Relaxed structures: CaRhN

In CaRhN, a fraction x of the Ca atoms was replaced by Mg. Every composition used one cell of 12 atoms with 4 of these sites, and the atoms and the lattice relaxed.

CaRhN (P4/mmm), relaxed in optB86b-vdW (VASP):
{"group": "P4/mmm", "cell": {"a": 3.562, "c": 3.76}, "sites": [["Ca", "1a", 0, 0, 0], ["N", "1c", 0.5, 0.5, 0], ["Rh", "1d", 0.5, 0.5, 0.5]]}

CaRhN (P4/mmm), relaxed in MS-PBEl (VASP):
{"group": "P4/mmm", "cell": {"a": 3.649, "c": 3.748}, "sites": [["Ca", "1a", 0, 0, 0], ["N", "1c", 0.5, 0.5, 0], ["Rh", "1d", 0.5, 0.5, 0.5]]}

CaRhN (P4/mmm), relaxed in r2SCAN+D3(BJ)-ATM (our DFT code):
{"group": "P4/mmm", "cell": {"a": 3.565, "c": 3.746}, "sites": [["Ca", "1a", 0, 0, 0], ["N", "1c", 0.5, 0.5, 0], ["Rh", "1d", 0.5, 0.5, 0.5]]}

CaRhN (P4/mmm), relaxed in HSEsol (our DFT code):
{"group": "P4/mmm", "cell": {"a": 3.576, "c": 3.693}, "sites": [["Ca", "1a", 0, 0, 0], ["N", "1c", 0.5, 0.5, 0], ["Rh", "1d", 0.5, 0.5, 0.5]]}

CaRhN (P4/mmm), relaxed in LDA (SIESTA):
{"group": "P4/mmm", "cell": {"a": 3.489, "c": 3.746}, "sites": [["Ca", "1a", 0, 0, 0], ["N", "1c", 0.5, 0.5, 0], ["Rh", "1d", 0.5, 0.5, 0.5]]}

Ca3MgRh4N4 (I4/mmm), relaxed in PBEsol (our DFT code):
{"group": "I4/mmm", "cell": {"a": 6.879, "c": 7.499}, "sites": [["Ca", "2b", 0, 0, 0.5], ["Ca", "4c", 0, 0.5, 0], ["Mg", "2a", 0, 0, 0], ["N", "8h", 0.2411, 0.2411, 0], ["Rh", "8f", 0.25, 0.25, 0.25]]}

Ca3MgRh4N4 (I4/mmm), relaxed in r2SCAN+D3(BJ)-ATM (our DFT code):
{"group": "I4/mmm", "cell": {"a": 6.9, "c": 7.525}, "sites": [["Ca", "2b", 0, 0, 0.5], ["Ca", "4c", 0, 0.5, 0], ["Mg", "2a", 0, 0, 0], ["N", "8h", 0.2398, 0.2398, 0], ["Rh", "8f", 0.25, 0.25, 0.25]]}

Ca3MgRh4N4 (I4/mmm), relaxed in HSE06 (our DFT code):
{"group": "I4/mmm", "cell": {"a": 7.032, "c": 7.435}, "sites": [["Ca", "2b", 0, 0, 0.5], ["Ca", "4c", 0, 0.5, 0], ["Mg", "2a", 0, 0, 0], ["N", "8h", 0.2409, 0.2409, 0], ["Rh", "8f", 0.25, 0.25, 0.25]]}

Ca3MgRh4N4 (I4/mmm), relaxed in HSEsol (our DFT code):
{"group": "I4/mmm", "cell": {"a": 6.95, "c": 7.398}, "sites": [["Ca", "2b", 0, 0, 0.5], ["Ca", "4c", 0, 0.5, 0], ["Mg", "2a", 0, 0, 0], ["N", "8h", 0.2411, 0.2411, 0], ["Rh", "8f", 0.25, 0.25, 0.25]]}

CaMgRh2N2 (P4/mmm), relaxed in r2SCAN (our DFT code):
{"group": "P4/mmm", "cell": {"a": 4.772, "c": 3.778}, "sites": [["Ca", "1c", 0.5, 0.5, 0], ["Mg", "1a", 0, 0, 0], ["N", "2f", 0, 0.5, 0], ["Rh", "2e", 0, 0.5, 0.5]]}

CaMgRh2N2 (P4/mmm), relaxed in optB86b-vdW (VASP):
{"group": "P4/mmm", "cell": {"a": 4.755, "c": 3.789}, "sites": [["Ca", "1c", 0.5, 0.5, 0], ["Mg", "1a", 0, 0, 0], ["N", "2f", 0, 0.5, 0], ["Rh", "2e", 0, 0.5, 0.5]]}

CaMgRh2N2 (P4/mmm), relaxed in MS-PBEl (VASP):
{"group": "P4/mmm", "cell": {"a": 4.833, "c": 3.775}, "sites": [["Ca", "1c", 0.5, 0.5, 0], ["Mg", "1a", 0, 0, 0], ["N", "2f", 0, 0.5, 0], ["Rh", "2e", 0, 0.5, 0.5]]}

CaMgRh2N2 (P4/mmm), relaxed in r2SCAN+D3(BJ)-ATM (our DFT code):
{"group": "P4/mmm", "cell": {"a": 4.747, "c": 3.775}, "sites": [["Ca", "1c", 0.5, 0.5, 0], ["Mg", "1a", 0, 0, 0], ["N", "2f", 0, 0.5, 0], ["Rh", "2e", 0, 0.5, 0.5]]}

CaMgRh2N2 (P4/mmm), relaxed in HSE06 (our DFT code):
{"group": "P4/mmm", "cell": {"a": 4.822, "c": 3.733}, "sites": [["Ca", "1c", 0.5, 0.5, 0], ["Mg", "1a", 0, 0, 0], ["N", "2f", 0, 0.5, 0], ["Rh", "2e", 0, 0.5, 0.5]]}

CaMgRh2N2 (P4/mmm), relaxed in HSEsol (our DFT code):
{"group": "P4/mmm", "cell": {"a": 4.766, "c": 3.716}, "sites": [["Ca", "1c", 0.5, 0.5, 0], ["Mg", "1a", 0, 0, 0], ["N", "2f", 0, 0.5, 0], ["Rh", "2e", 0, 0.5, 0.5]]}

CaMgRh2N2 (P4/mmm), relaxed in LDA (SIESTA):
{"group": "P4/mmm", "cell": {"a": 4.681, "c": 3.771}, "sites": [["Ca", "1c", 0.5, 0.5, 0], ["Mg", "1a", 0, 0, 0], ["N", "2f", 0, 0.5, 0], ["Rh", "2e", 0, 0.5, 0.5]]}

CaMg3Rh4N4 (I4/mmm), relaxed in PBEsol (our DFT code):
{"group": "I4/mmm", "cell": {"a": 6.431, "c": 7.568}, "sites": [["Ca", "2b", 0, 0, 0.5], ["Mg", "2a", 0, 0, 0], ["Mg", "4c", 0, 0.5, 0], ["N", "8h", 0.2397, 0.2397, 0], ["Rh", "8f", 0.25, 0.25, 0.25]]}

CaMg3Rh4N4 (I4/mmm), relaxed in r2SCAN+D3(BJ)-ATM (our DFT code):
{"group": "I4/mmm", "cell": {"a": 6.419, "c": 7.606}, "sites": [["Ca", "2b", 0, 0, 0.5], ["Mg", "2a", 0, 0, 0], ["Mg", "4c", 0, 0.5, 0], ["N", "8h", 0.2389, 0.2389, 0], ["Rh", "8f", 0.25, 0.25, 0.25]]}

CaMg3Rh4N4 (I4/mmm), relaxed in HSE06 (our DFT code):
{"group": "I4/mmm", "cell": {"a": 6.497, "c": 7.524}, "sites": [["Ca", "2b", 0, 0, 0.5], ["Mg", "2a", 0, 0, 0], ["Mg", "4c", 0, 0.5, 0], ["N", "8h", 0.2397, 0.2397, 0], ["Rh", "8f", 0.25, 0.25, 0.25]]}

CaMg3Rh4N4 (I4/mmm), relaxed in HSEsol (our DFT code):
{"group": "I4/mmm", "cell": {"a": 6.436, "c": 7.485}, "sites": [["Ca", "2b", 0, 0, 0.5], ["Mg", "2a", 0, 0, 0], ["Mg", "4c", 0, 0.5, 0], ["N", "8h", 0.2399, 0.2399, 0], ["Rh", "8f", 0.25, 0.25, 0.25]]}

MgRhN (P4/mmm), relaxed in r2SCAN (our DFT code):
{"group": "P4/mmm", "cell": {"a": 3.089, "c": 3.841}, "sites": [["Mg", "1a", 0, 0, 0], ["N", "1c", 0.5, 0.5, 0], ["Rh", "1d", 0.5, 0.5, 0.5]]}

MgRhN (P4/mmm), relaxed in PBEsol (our DFT code):
{"group": "P4/mmm", "cell": {"a": 3.091, "c": 3.813}, "sites": [["Mg", "1a", 0, 0, 0], ["N", "1c", 0.5, 0.5, 0], ["Rh", "1d", 0.5, 0.5, 0.5]]}

MgRhN (P4/mmm), relaxed in optB86b-vdW (VASP):
{"group": "P4/mmm", "cell": {"a": 3.087, "c": 3.851}, "sites": [["Mg", "1a", 0, 0, 0], ["N", "1c", 0.5, 0.5, 0], ["Rh", "1d", 0.5, 0.5, 0.5]]}

MgRhN (P4/mmm), relaxed in MS-PBEl (VASP):
{"group": "P4/mmm", "cell": {"a": 3.108, "c": 3.838}, "sites": [["Mg", "1a", 0, 0, 0], ["N", "1c", 0.5, 0.5, 0], ["Rh", "1d", 0.5, 0.5, 0.5]]}

MgRhN (P4/mmm), relaxed in r2SCAN+D3(BJ)-ATM (our DFT code):
{"group": "P4/mmm", "cell": {"a": 3.075, "c": 3.839}, "sites": [["Mg", "1a", 0, 0, 0], ["N", "1c", 0.5, 0.5, 0], ["Rh", "1d", 0.5, 0.5, 0.5]]}

MgRhN (P4/mmm), relaxed in HSE06 (our DFT code):
{"group": "P4/mmm", "cell": {"a": 3.104, "c": 3.797}, "sites": [["Mg", "1a", 0, 0, 0], ["N", "1c", 0.5, 0.5, 0], ["Rh", "1d", 0.5, 0.5, 0.5]]}

MgRhN (P4/mmm), relaxed in HSEsol (our DFT code):
{"group": "P4/mmm", "cell": {"a": 3.08, "c": 3.776}, "sites": [["Mg", "1a", 0, 0, 0], ["N", "1c", 0.5, 0.5, 0], ["Rh", "1d", 0.5, 0.5, 0.5]]}
